Relaxed structures: CoCuAl2

Films of CoCuAl2 with (010) faces were cut to different thicknesses. Each has the bulk's composition, and bare surfaces. Indices refer to the conventional cell of the ordered crystal (Pmc21). The in-plane lattice was held at the bulk's, and all atoms relaxed.

The (010) surface of CoCuAl2 (Pmc21), 5.1 Å film, relaxed in PBE (VASP):
8
Lattice="4.9403 0 0 0 4.0575 0 0 0 17.3834" pbc="T T F"
Cu 2.903 0 6.739
Al 4.32 2.029 7.006
Co 1.975 2.029 7.955
Al 0.682 0 8.126
Al 3.153 0 9.257
Co 4.445 2.029 9.428
Al 1.85 2.029 10.377
Cu 0.433 0 10.644

The (010) surface of CoCuAl2 (Pmc21), 10.2 Å film, relaxed in PBE (VASP):
16
Lattice="4.9403 0 0 0 4.0575 0 0 0 22.4697" pbc="T T F"
Cu 2.855 0 6.649
Al 4.304 2.029 7.009
Co 1.991 2.029 8.001
Al 0.699 0 8.162
Al 3.168 0 9.105
Co 4.475 2.029 9.444
Al 1.878 2.029 10.428
Cu 0.391 0 10.799
Cu 2.861 0 11.67
Al 4.348 2.029 12.042
Co 2.005 2.029 13.026
Al 0.698 0 13.365
Al 3.169 0 14.308
Co 4.461 2.029 14.469
Al 1.834 2.029 15.461
Cu 0.385 0 15.821

The (010) surface of CoCuAl2 (Pmc21), 15.3 Å film, relaxed in PBE (VASP):
24
Lattice="4.9403 0 0 0 4.0575 0 0 0 27.5559" pbc="T T F"
Cu 2.814 0 6.626
Al 4.29 2.029 7.007
Co 1.97 2.029 7.977
Al 0.686 0 8.196
Al 3.155 0 9.076
Co 4.445 2.029 9.47
Al 1.864 2.029 10.406
Cu 0.393 0 10.826
Cu 2.86 0 11.615
Al 4.361 2.029 12.062
Co 2.049 2.029 13.055
Al 0.755 0 13.4
Al 3.225 0 14.156
Co 4.519 2.029 14.501
Al 1.89 2.029 15.494
Cu 0.39 0 15.941
Cu 2.863 0 16.73
Al 4.334 2.029 17.15
Co 1.975 2.029 18.086
Al 0.685 0 18.48
Al 3.156 0 19.36
Co 4.44 2.029 19.579
Al 1.82 2.029 20.549
Cu 0.344 0 20.93
